Relaxed structures: In7GaAs4Sb4

In In7GaAs4Sb4, one As atom in 8 (site 1 of 4) was replaced by Si or Ge. All runs used one cell of 32 atoms, in which the atoms and the lattice relaxed.

Si substituting for As (site 1 of 4) in In7GaAs4Sb4 (Pm), 1 in 8, relaxed in r2SCAN:
32
Lattice="0 8.7567 0 7.7322 -4.3783 0.0236 -5.1993 0 -14.5972" pbc="T T T"
In -1.337 2.189 -14.451
In -1.337 6.567 -14.451
In 2.536 0 -14.387
In 2.54 4.378 -14.388
As -0.04 0 -13.598
As -3.884 2.191 -13.602
As -0.039 4.378 -13.584
As -3.884 6.566 -13.602
In -3.831 2.183 -10.963
In -3.831 6.573 -10.963
In -0.125 0 -10.944
In -0.115 4.378 -10.918
As -2.608 0 -10.076
As -2.62 4.378 -10.07
Sb 1.291 -2.176 -9.895
Sb 1.291 2.176 -9.895
In 5.019 0 -7.384
In 4.921 4.378 -7.394
Ga 1.39 2.26 -7.233
Ga 1.39 6.496 -7.233
As 2.457 0 -6.533
Sb -1.198 2.155 -6.503
Si 2.466 4.378 -6.521
Sb -1.198 6.601 -6.503
In 2.563 0 -3.876
In 2.553 4.378 -3.944
In -1.321 2.2 -3.713
In -1.321 6.557 -3.713
Sb 3.822 -2.207 -2.694
Sb 0.035 0 -2.652
Sb 3.822 2.207 -2.694
Sb 0.057 4.378 -2.643

Si substituting for As (site 1 of 4) in In7GaAs4Sb4 (Pm), 1 in 8, relaxed in PBEsol:
32
Lattice="0 8.7107 0 7.6979 -4.3553 0.0236 -5.1766 0 -14.53" pbc="T T T"
In -1.333 2.179 -14.383
In -1.333 6.532 -14.383
In 2.525 0 -14.322
In 2.527 4.355 -14.325
As -0.039 0 -13.539
As -3.867 2.179 -13.54
As -0.037 4.355 -13.522
As -3.867 6.532 -13.54
In -0.126 0 -10.897
In -3.817 2.172 -10.91
In -0.114 4.355 -10.867
In -3.817 6.538 -10.91
As -2.597 0 -10.026
As -2.607 4.355 -10.021
Sb 1.284 -2.163 -9.848
Sb 1.284 2.163 -9.848
In 4.9 4.355 -7.356
In 5.002 0 -7.344
Ga 1.388 2.243 -7.195
Ga 1.388 6.467 -7.195
As 2.449 0 -6.506
Sb -1.19 2.14 -6.475
Si 2.454 4.355 -6.496
Sb -1.19 6.571 -6.475
In 2.552 0 -3.86
In 2.542 4.355 -3.93
In 6.378 -2.165 -3.673
In 6.378 2.165 -3.673
Sb 3.8 -2.197 -2.68
Sb 3.8 2.197 -2.68
Sb 0.035 0 -2.643
Sb 0.061 4.355 -2.632

Ge substituting for As (site 1 of 4) in In7GaAs4Sb4 (Pm), 1 in 8, relaxed in r2SCAN:
32
Lattice="0 8.7732 0 7.7404 -4.3866 0.0224 -5.2027 0 -14.6079" pbc="T T T"
In -1.336 2.193 -14.459
In -1.336 6.58 -14.459
In 2.541 0 -14.397
In 2.545 4.387 -14.397
As -0.038 0 -13.613
As -3.886 2.195 -13.612
As -0.038 4.387 -13.594
As -3.886 6.578 -13.612
In -0.124 0 -10.963
In -3.834 2.189 -10.971
In -3.834 6.584 -10.971
In -0.113 4.387 -10.926
As -2.607 0 -10.094
As -2.621 4.387 -10.08
Sb 1.291 -2.176 -9.91
Sb 1.291 2.176 -9.91
In 5.029 0 -7.395
In 4.952 4.387 -7.414
Ga 1.38 -2.235 -7.248
Ga 1.38 2.235 -7.248
As 2.467 0 -6.534
Sb -1.202 2.162 -6.503
Ge 2.467 4.387 -6.532
Sb -1.202 6.611 -6.503
In 2.565 0 -3.872
In 2.557 4.387 -3.921
In -1.321 2.203 -3.709
In -1.321 6.57 -3.709
Sb 3.83 -2.207 -2.693
Sb 0.036 0 -2.653
Sb 3.83 2.207 -2.693
Sb 0.053 4.387 -2.641

Ge substituting for As (site 1 of 4) in In7GaAs4Sb4 (Pm), 1 in 8, relaxed in PBEsol:
32
Lattice="0 8.7256 0 7.7065 -4.3628 0.0237 -5.1826 0 -14.5421" pbc="T T T"
In -1.333 2.182 -14.393
In -1.333 6.544 -14.393
In 2.528 0 -14.333
In 2.531 4.363 -14.335
As -0.038 0 -13.556
As -3.871 2.183 -13.552
As -3.871 6.543 -13.552
As -0.037 4.363 -13.532
In -0.127 0 -10.918
In -3.821 2.177 -10.921
In -0.114 4.363 -10.875
In -3.821 6.549 -10.921
As -2.598 0 -10.045
As -2.61 4.363 -10.031
Sb 1.283 -2.162 -9.864
Sb 1.283 2.162 -9.864
In 5.01 0 -7.354
In 4.928 4.363 -7.376
Ga 1.374 -2.217 -7.212
Ga 1.374 2.217 -7.212
As 2.457 0 -6.505
Sb -1.196 2.146 -6.474
Ge 2.452 4.363 -6.506
Sb -1.196 6.58 -6.474
In 2.552 0 -3.855
In 2.547 4.363 -3.905
In 6.387 -2.17 -3.669
In 6.387 2.17 -3.669
Sb 3.808 -2.195 -2.677
Sb 3.808 2.195 -2.677
Sb 0.034 0 -2.643
Sb 0.057 4.363 -2.629
